Relaxed structures: ReMoSe4

In a sheet of ReMoSe4, every Se atom was replaced by S or Te. Each began in the structure of ReMoSe4, and the atoms and the in-plane lattice relaxed within its symmetry.

A sheet of ReMoTe4, unstable to distortion according to a learned potential, relaxed in PBEsol (GPAW):
6
Lattice="3.3513 0 0 0 6.1604 0 0 0 16.9096" pbc="T T F"
Te 0 2.042 6.444
Te 1.676 5.176 6.861
Mo 1.676 1.326 8.455
Re 0 3.748 8.455
Te 1.676 5.176 10.049
Te 0 2.042 10.465

A sheet of ReMoS4, held on the lattice of ReMoSe4, spin-polarized, relaxed in PBEsol (GPAW):
6
Lattice="3.1888 0 0 0 5.6721 0 0 0 16.3422" pbc="T T F"
S 0 1.899 6.616
S 1.594 4.724 6.717
Mo 1.594 1.034 8.171
Re 0 3.685 8.171
S 1.594 4.724 9.625
S 0 1.899 9.726
